Relaxed structures: La2Rh3AuGa4

One point defect at a time was put into La2Rh3AuGa4: La vacancy; H interstitial. The perfect cell has 30 atoms. Its lattice was held, and the atoms relaxed.

La2Rh3AuGa4 (P-4m2), relaxed in r2SCAN:
{"group": "P-4m2", "cell": {"a": 4.315, "c": 10.359}, "sites": [["Au", "1b", 0.5, 0.5, 0], ["Ga", "1c", 0.5, 0.5, 0.5], ["Ga", "1d", 0, 0, 0.5], ["Ga", "2g", 0, 0.5, 0.1326], ["La", "2g", 0, 0.5, 0.7474], ["Rh", "1a", 0, 0, 0], ["Rh", "2g", 0, 0.5, 0.3738]]}

La2Rh3AuGa4 (P-4m2), relaxed in PBEsol:
{"group": "P-4m2", "cell": {"a": 4.182, "c": 10.707}, "sites": [["Au", "1b", 0.5, 0.5, 0], ["Ga", "1c", 0.5, 0.5, 0.5], ["Ga", "1d", 0, 0, 0.5], ["Ga", "2g", 0, 0.5, 0.1358], ["La", "2g", 0, 0.5, 0.7423], ["Rh", "1a", 0, 0, 0], ["Rh", "2g", 0, 0.5, 0.369]]}

A neutral La vacancy in La2Rh3AuGa4 (P-4m2), 30-atom cell, relaxed in r2SCAN:
29
Lattice="4.3147 4.3147 0 -8.6293 4.3147 0 0 0 10.359" pbc="T T T"
Au -2.163 2.135 0.027
Au 2.163 2.18 0.027
Rh 0.051 4.313 0.024
Rh 4.264 4.316 0.024
Ga -6.524 4.337 1.382
Ga -2.106 4.292 1.382
Ga 2.157 4.315 1.488
La -4.332 6.488 2.626
La 0.018 6.456 2.626
Rh -6.399 4.239 3.87
Rh -2.23 4.391 3.87
Rh 2.157 4.315 3.952
Ga 0.049 0.129 5.079
Ga 2.014 2.108 5.069
Ga -2.014 2.206 5.069
Ga -0.049 4.186 5.079
Ga -4.315 4.315 5.25
Ga -2.157 6.472 5.257
Rh 0.125 6.362 6.409
Rh -4.44 6.582 6.409
Rh 0 2.157 6.574
La 2.157 4.315 7.693
La -6.453 4.306 7.757
La -2.176 4.323 7.757
Ga -0.001 6.449 8.957
Ga -4.313 6.495 8.957
Ga 0 2.157 9.054
Rh -4.315 4.315 10.342
Au -2.157 6.472 10.345

A neutral La vacancy in La2Rh3AuGa4 (P-4m2), 30-atom cell, relaxed in PBEsol:
29
Lattice="4.1822 4.1822 0 -8.3645 4.1822 0 0 0 10.7066" pbc="T T T"
Au -2.107 2.09 0.009
Rh -4.182 4.182 0.019
Au -6.258 6.275 0.009
Au -2.091 6.273 0.019
Ga -6.331 4.214 1.492
Ga -2.033 4.151 1.492
Ga 2.091 4.182 1.497
La -4.166 2.084 2.771
La -4.199 6.28 2.771
Rh -6.225 4.123 3.977
Rh -2.14 4.241 3.977
Rh 2.091 4.182 3.962
Ga 0.006 0.105 5.269
Ga -1.967 2.103 5.254
Ga 1.967 2.079 5.254
Ga -0.006 4.077 5.269
Ga -4.182 4.182 5.414
Ga -2.091 6.273 5.421
Rh 0.115 6.179 6.696
Rh -4.297 6.368 6.696
Rh 0 2.091 6.848
La -6.279 4.183 7.94
La -2.085 4.182 7.94
La 2.091 4.182 7.947
Ga -4.204 2.111 9.23
Ga -4.161 6.253 9.23
Ga 0 2.091 9.325
Rh 0.019 4.208 10.701
Rh -4.201 8.339 10.701

A neutral H interstitial in La2Rh3AuGa4 (P-4m2), 30-atom cell, relaxed in r2SCAN:
31
Lattice="4.3147 4.3147 0 -8.6293 4.3147 0 0 0 10.359" pbc="T T T"
Rh 0.065 4.318 0.018
Ga -6.397 4.311 1.197
Ga 2.157 4.353 1.439
Ga -2.022 4.28 1.451
La -4.246 6.476 2.503
La -4.262 2.147 2.608
La 0.09 2.162 2.586
Rh -6.401 4.317 3.681
Rh 2.313 4.236 3.937
Rh -2.175 4.387 3.953
Ga -2.073 2.151 5.091
Ga -8.441 4.271 5.141
Ga 0.073 4.301 5.137
Ga -4.368 4.373 5.151
Ga -6.391 6.367 5.161
Ga -2.112 6.581 5.165
Rh 0.055 2.096 6.406
Rh -4.22 2.208 6.375
Rh -4.255 6.485 6.515
La -2.141 4.351 7.641
La 2.279 4.278 7.652
La -6.403 4.315 7.81
H 0.067 4.329 8.704
Ga -4.21 2.147 8.884
Ga 0.03 2.169 8.91
Ga -4.241 6.468 9.02
Au -2.096 2.162 10.335
Au 2.191 2.225 10.313
Rh -4.167 4.274 10.345
Au -2.045 6.4 10.312
Rh -0.005 0.033 10.352

A neutral H interstitial in La2Rh3AuGa4 (P-4m2), 30-atom cell, relaxed in PBEsol:
31
Lattice="4.1822 4.1822 0 -8.3645 4.1822 0 0 0 10.7066" pbc="T T T"
Rh 0.068 4.182 -0.001
Ga -6.207 4.183 1.36
Ga -1.986 4.166 1.467
Ga 2.122 4.198 1.469
La -4.127 2.082 2.725
La 0.079 2.103 2.729
La -4.114 6.272 2.675
Rh -6.209 4.182 3.844
Rh 2.189 4.135 3.969
Rh -2.052 4.23 3.967
Ga -2.026 2.091 5.278
Ga -8.248 4.142 5.307
Ga -4.165 4.219 5.302
Ga 0.068 4.185 5.335
Ga -6.197 6.219 5.329
Ga -2.03 6.328 5.328
Rh 0.05 2.038 6.679
Rh -4.099 2.148 6.683
Rh -4.113 6.269 6.756
La -2.054 4.21 7.871
La 2.19 4.154 7.871
La -6.207 4.182 7.964
H 0.068 4.181 9.023
Ga -4.092 2.106 9.189
Ga 0.045 2.077 9.186
Ga -4.115 6.273 9.257
Au -2.022 2.091 10.683
Rh -8.336 4.197 10.685
Rh -4.077 4.169 10.688
Au -6.225 6.296 10.671
Au -2.005 6.251 10.671
